Relaxed structures: RhAsS

Films of RhAsS with (110) faces were cut to different thicknesses. Each has the bulk's composition, and bare surfaces. The in-plane lattice was held at the bulk's, and all atoms relaxed.

RhAsS (P213), relaxed in r2SCAN+D3(BJ)-ATM:
{"group": "P2_13", "cell": {"a": 5.789}, "sites": [["As", "4a", 0.1345, 0.8655, 0.3655], ["Rh", "4a", 0.2473, 0.7473, 0.7527], ["S", "4a", 0.137, 0.363, 0.637]]}

The (110) surface of RhAsS (P213), 4.1 Å film, relaxed in r2SCAN:
12
Lattice="5.8082 0 0 0 8.214 0 0 0 16.8929" pbc="T T F"
S 3.611 6.357 6.358
As 3.65 2.813 7.351
Rh 1.58 6.35 7.425
S 5.041 1.099 7.697
Rh 1.4 1.914 7.755
As 5.046 6.192 8.039
As 2.142 8.183 8.854
Rh 4.304 4.246 9.138
S 2.137 5.061 9.196
As 0.746 3.348 9.542
Rh 4.484 8.024 9.468
S 0.707 8.018 10.535

The (110) surface of RhAsS (P213), 4.1 Å film, relaxed in PBEsol:
12
Lattice="5.7582 0 0 0 8.1433 0 0 0 16.8929" pbc="T T F"
S 3.582 6.32 6.353
As 3.593 2.793 7.378
Rh 1.578 6.306 7.408
S 4.999 1.075 7.721
Rh 1.376 1.883 7.75
As 5.025 6.146 8.04
As 2.146 8.104 8.852
Rh 4.256 4.225 9.143
S 2.12 5.033 9.172
As 0.714 3.315 9.515
Rh 4.457 7.945 9.485
S 0.703 7.93 10.54

The (110) surface of RhAsS (P213), 4.1 Å film, relaxed in r2SCAN+D3(BJ)-ATM:
12
Lattice="5.7892 0 0 0 8.1871 0 0 0 16.8929" pbc="T T F"
S 3.604 6.323 6.36
As 3.642 2.815 7.344
Rh 1.572 6.322 7.427
S 5.021 1.093 7.686
Rh 1.394 1.913 7.743
As 5.029 6.168 8.049
As 2.134 8.16 8.843
Rh 4.288 4.227 9.15
S 2.127 5.047 9.206
As 0.747 3.326 9.549
Rh 4.466 8.006 9.466
S 0.71 8.005 10.533

The (110) surface of RhAsS (P213), 8.1 Å film, relaxed in r2SCAN:
24
Lattice="5.8082 0 0 0 8.214 0 0 0 20.9646" pbc="T T F"
S 3.695 5.296 6.538
S 5.047 1.315 7.247
Rh 1.364 2.119 7.505
Rh 1.585 5.926 7.542
As 3.573 3.064 7.616
As 5.066 6.075 8.299
As 2.158 8.186 8.296
Rh 4.353 0.079 9.358
S 2.104 4.979 9.483
As 0.758 3.129 9.551
Rh 4.335 4.095 9.622
S 0.811 0.034 10.259
S 3.715 2.019 10.705
Rh 1.431 6.173 11.343
As 3.662 7.138 11.414
S 5.008 5.289 11.482
Rh 1.449 1.974 11.607
As 5.062 2.081 12.669
As 2.162 4.193 12.666
As 0.669 7.204 13.348
Rh 4.489 4.342 13.422
Rh 4.268 8.148 13.459
S 2.142 0.739 13.717
S 0.791 4.971 14.426

The (110) surface of RhAsS (P213), 8.1 Å film, relaxed in PBEsol:
24
Lattice="5.7582 0 0 0 8.1433 0 0 0 20.9646" pbc="T T F"
S 3.653 5.274 6.563
S 5.005 1.269 7.299
Rh 1.339 2.097 7.509
As 3.525 3.05 7.627
Rh 1.588 5.864 7.556
As 5.036 6.032 8.329
As 2.149 8.117 8.299
Rh 4.333 0.107 9.366
S 2.098 4.94 9.492
As 0.743 3.084 9.559
Rh 4.282 4.06 9.646
S 0.798 0.036 10.272
S 3.677 2 10.693
Rh 1.403 6.12 11.319
As 3.622 7.095 11.406
S 4.977 5.239 11.473
Rh 1.454 1.929 11.598
As 2.157 4.147 12.636
As 5.028 2.062 12.666
As 0.646 7.129 13.338
Rh 4.468 4.315 13.409
Rh 4.218 8.082 13.456
S 2.126 0.767 13.666
S 0.774 4.905 14.402

The (110) surface of RhAsS (P213), 8.1 Å film, relaxed in r2SCAN+D3(BJ)-ATM:
24
Lattice="5.7892 0 0 0 8.1871 0 0 0 20.9646" pbc="T T F"
S 3.692 5.279 6.542
S 5.027 1.305 7.25
Rh 1.357 2.114 7.505
Rh 1.578 5.906 7.545
As 3.561 3.056 7.619
As 5.051 6.057 8.307
As 2.15 8.16 8.299
Rh 4.34 0.081 9.362
S 2.097 4.962 9.485
As 0.754 3.117 9.552
Rh 4.319 4.08 9.626
S 0.807 0.036 10.261
S 3.702 2.011 10.704
Rh 1.425 6.153 11.339
As 3.649 7.117 11.412
S 4.992 5.271 11.48
Rh 1.445 1.966 11.603
As 5.045 2.074 12.666
As 2.156 4.177 12.657
As 0.667 7.178 13.345
Rh 4.473 4.328 13.419
Rh 4.252 8.119 13.459
S 2.132 0.741 13.714
S 0.798 4.955 14.423

The (110) surface of RhAsS (P213), 12.2 Å film, relaxed in r2SCAN:
36
Lattice="5.8082 0 0 0 8.214 0 0 0 25.0362" pbc="T T F"
S 3.694 5.309 6.525
S 5.049 1.314 7.245
Rh 1.372 2.112 7.467
Rh 1.58 5.924 7.548
As 3.564 3.083 7.593
As 5.061 6.081 8.296
As 2.15 8.167 8.286
Rh 4.343 0.044 9.334
As 0.749 3.182 9.458
S 2.097 5.029 9.526
Rh 4.337 4.118 9.587
S 0.816 8.21 10.262
S 3.694 2.016 10.577
As 3.697 7.131 11.449
Rh 1.475 2.006 11.466
S 5.02 5.269 11.541
Rh 1.441 6.172 11.47
As 5.037 2.044 12.434
As 2.133 4.117 12.602
S 2.116 0.892 13.495
Rh 4.38 4.154 13.57
As 0.793 7.244 13.587
Rh 4.345 8.202 13.566
S 0.79 4.144 14.459
S 3.72 6.165 14.774
Rh 1.433 2.042 15.449
S 5.001 1.132 15.51
As 3.653 2.978 15.579
Rh 1.439 6.117 15.702
As 2.157 0.08 16.74
As 5.055 6.207 16.751
As 0.66 3.078 17.443
Rh 4.484 0.236 17.489
Rh 4.276 4.048 17.569
S 2.145 4.847 17.791
S 0.79 0.851 18.511

The (110) surface of RhAsS (P213), 12.2 Å film, relaxed in PBEsol:
36
Lattice="5.7582 0 0 0 8.1433 0 0 0 25.0362" pbc="T T F"
S 3.652 5.285 6.566
S 5.011 1.264 7.317
Rh 1.35 2.087 7.488
As 3.519 3.066 7.622
Rh 1.585 5.859 7.577
As 5.032 6.036 8.339
As 2.141 8.097 8.306
Rh 4.322 0.068 9.361
As 0.734 3.141 9.481
Rh 4.285 4.084 9.626
S 2.092 4.99 9.552
S 0.799 8.14 10.29
S 3.657 2.002 10.583
Rh 1.477 1.968 11.474
Rh 1.411 6.121 11.459
As 3.652 7.087 11.457
S 4.98 5.215 11.55
As 5.004 2.028 12.451
As 2.125 4.08 12.585
S 2.1 0.892 13.486
Rh 4.356 4.139 13.562
As 0.773 7.164 13.579
Rh 4.29 8.129 13.577
S 0.778 4.105 14.453
S 3.679 6.111 14.746
Rh 1.406 2.023 15.41
S 4.971 1.117 15.484
As 3.613 2.967 15.556
Rh 1.443 6.039 15.675
As 2.153 0.072 16.697
As 5.02 6.154 16.73
As 0.64 3.042 17.415
Rh 4.464 0.248 17.459
Rh 4.229 4.021 17.549
S 2.131 4.844 17.72
S 0.773 0.822 18.47

The (110) surface of RhAsS (P213), 12.2 Å film, relaxed in r2SCAN+D3(BJ)-ATM:
36
Lattice="5.7892 0 0 0 8.1871 0 0 0 25.0362" pbc="T T F"
S 3.692 5.291 6.535
S 5.03 1.304 7.255
Rh 1.366 2.108 7.474
As 3.553 3.074 7.602
Rh 1.574 5.903 7.557
As 5.047 6.062 8.31
As 2.142 8.14 8.294
Rh 4.33 0.044 9.345
As 0.746 3.17 9.465
S 2.09 5.012 9.535
Rh 4.321 4.104 9.598
S 0.812 8.183 10.27
S 3.681 2.009 10.582
Rh 1.471 1.997 11.469
S 5.003 5.25 11.545
Rh 1.434 6.153 11.472
As 3.683 7.109 11.452
As 5.02 2.038 12.436
As 2.125 4.103 12.6
S 2.109 0.89 13.491
Rh 4.366 4.143 13.567
As 0.789 7.219 13.584
Rh 4.329 8.175 13.565
S 0.786 4.131 14.454
S 3.707 6.144 14.766
Rh 1.427 2.036 15.439
S 4.985 1.128 15.501
As 3.64 2.97 15.571
Rh 1.436 6.096 15.692
As 2.152 0.079 16.727
As 5.037 6.187 16.742
As 0.659 3.066 17.434
Rh 4.469 0.238 17.479
Rh 4.261 4.033 17.562
S 2.136 4.837 17.781
S 0.798 0.85 18.502
